Relaxed structures: Fe

Films of Fe with (001) faces were cut to different thicknesses. Each has the bulk's composition, and bare surfaces. The in-plane lattice was held at the bulk's, and all atoms relaxed.

The (001) surface of Fe (Im-3m), 4.2 Å film, spin-polarized, relaxed in PBE (VASP):
3
Lattice="2.8314 0 0 0 2.8314 0 0 0 15.8314" pbc="T T F"
Fe 1.416 1.416 6.518
Fe 0 0 7.916
Fe 1.416 1.416 9.313

The (001) surface of Fe (Im-3m), 9.9 Å film, spin-polarized, relaxed in PBE (VASP):
7
Lattice="2.8314 0 0 0 2.8314 0 0 0 21.4943" pbc="T T F"
Fe 1.416 1.416 6.489
Fe 0 0 7.87
Fe 1.416 1.416 9.331
Fe 0 0 10.747
Fe 1.416 1.416 12.163
Fe 0 0 13.624
Fe 1.416 1.416 15.005

The (001) surface of Fe (Im-3m), 15.6 Å film, spin-polarized, relaxed in PBE (VASP):
11
Lattice="2.8314 0 0 0 2.8314 0 0 0 27.1572" pbc="T T F"
Fe 1.416 1.416 6.475
Fe 0 0 7.866
Fe 1.416 1.416 9.326
Fe 0 0 10.749
Fe 1.416 1.416 12.164
Fe 0 0 13.579
Fe 1.416 1.416 14.994
Fe 0 0 16.408
Fe 1.416 1.416 17.831
Fe 0 0 19.291
Fe 1.416 1.416 20.682

The (001) surface of Fe (Im-3m), 21.2 Å film, spin-polarized, relaxed in PBE (VASP):
15
Lattice="2.8314 0 0 0 2.8314 0 0 0 32.8201" pbc="T T F"
Fe 1.416 1.416 6.486
Fe 0 0 7.872
Fe 1.416 1.416 9.331
Fe 0 0 10.754
Fe 1.416 1.416 12.167
Fe 0 0 13.585
Fe 1.416 1.416 14.997
Fe 0 0 16.41
Fe 1.416 1.416 17.823
Fe 0 0 19.235
Fe 1.416 1.416 20.653
Fe 0 0 22.066
Fe 1.416 1.416 23.489
Fe 0 0 24.948
Fe 1.416 1.416 26.334
